Relaxed structures: Li5H4F

In Li5H4F, every H atom was replaced by Cl or Br. Each began in the structure of Li5H4F, and the atoms and the lattice relaxed within its symmetry.

Li5H4F (R-3m), relaxed in AM05 (VASP):
{"group": "R-3m", "cell": {"a": 2.835, "c": 34.818}, "sites": [["F", "3b", 0, 0, 0.5], ["H", "6c", 0, 0, 0.0992], ["H", "6c", 0, 0, 0.3002], ["Li", "3a", 0, 0, 0], ["Li", "6c", 0, 0, 0.2], ["Li", "6c", 0, 0, 0.3995]]}

Li5H4F (R-3m), relaxed in vdW-DF2 (VASP):
{"group": "R-3m", "cell": {"a": 2.855, "c": 35.015}, "sites": [["F", "3b", 0, 0, 0.5], ["H", "6c", 0, 0, 0.0994], ["H", "6c", 0, 0, 0.3002], ["Li", "3a", 0, 0, 0], ["Li", "6c", 0, 0, 0.2002], ["Li", "6c", 0, 0, 0.3996]]}

Li5Cl4F (R-3m), unstable to distortion according to a learned potential, relaxed in PBEsol (our DFT code):
{"group": "R-3m", "cell": {"a": 3.466, "c": 42.013}, "sites": [["Cl", "6c", 0, 0, 0.1061], ["Cl", "6c", 0, 0, 0.298], ["F", "3b", 0, 0, 0.5], ["Li", "3a", 0, 0, 0], ["Li", "6c", 0, 0, 0.1924], ["Li", "6c", 0, 0, 0.4041]]}

Li5Cl4F (R-3m), unstable to distortion according to a learned potential, relaxed in r2SCAN (our DFT code):
{"group": "R-3m", "cell": {"a": 3.497, "c": 42.254}, "sites": [["Cl", "6c", 0, 0, 0.1063], ["Cl", "6c", 0, 0, 0.2979], ["F", "3b", 0, 0, 0.5], ["Li", "3a", 0, 0, 0], ["Li", "6c", 0, 0, 0.1923], ["Li", "6c", 0, 0, 0.4043]]}

Li5Cl4F (R-3m), unstable to distortion according to a learned potential, relaxed in vdW-DF2 (VASP):
{"group": "R-3m", "cell": {"a": 3.551, "c": 42.921}, "sites": [["Cl", "6c", 0, 0, 0.1062], ["Cl", "6c", 0, 0, 0.2979], ["F", "3b", 0, 0, 0.5], ["Li", "3a", 0, 0, 0], ["Li", "6c", 0, 0, 0.1925], ["Li", "6c", 0, 0, 0.4042]]}

Li5Br4F (R-3m), unstable to distortion according to a learned potential, relaxed in PBEsol (our DFT code):
{"group": "R-3m", "cell": {"a": 3.689, "c": 44.285}, "sites": [["Br", "6c", 0, 0, 0.1078], ["Br", "6c", 0, 0, 0.2973], ["F", "3b", 0, 0, 0.5], ["Li", "3a", 0, 0, 0], ["Li", "6c", 0, 0, 0.1902], ["Li", "6c", 0, 0, 0.4053]]}

Li5Br4F (R-3m), unstable to distortion according to a learned potential, relaxed in r2SCAN (our DFT code):
{"group": "R-3m", "cell": {"a": 3.734, "c": 44.641}, "sites": [["Br", "6c", 0, 0, 0.1081], ["Br", "6c", 0, 0, 0.2973], ["F", "3b", 0, 0, 0.5], ["Li", "3a", 0, 0, 0], ["Li", "6c", 0, 0, 0.1903], ["Li", "6c", 0, 0, 0.4055]]}

Li5Br4F (R-3m), unstable to distortion according to a learned potential, relaxed in AM05 (VASP):
{"group": "R-3m", "cell": {"a": 3.722, "c": 44.822}, "sites": [["Br", "6c", 0, 0, 0.1075], ["Br", "6c", 0, 0, 0.2975], ["F", "3b", 0, 0, 0.5], ["Li", "3a", 0, 0, 0], ["Li", "6c", 0, 0, 0.1907], ["Li", "6c", 0, 0, 0.4051]]}

Li5Br4F (R-3m), unstable to distortion according to a learned potential, relaxed in vdW-DF2 (VASP):
{"group": "R-3m", "cell": {"a": 3.812, "c": 45.572}, "sites": [["Br", "6c", 0, 0, 0.1081], ["Br", "6c", 0, 0, 0.2973], ["F", "3b", 0, 0, 0.5], ["Li", "3a", 0, 0, 0], ["Li", "6c", 0, 0, 0.1905], ["Li", "6c", 0, 0, 0.4055]]}
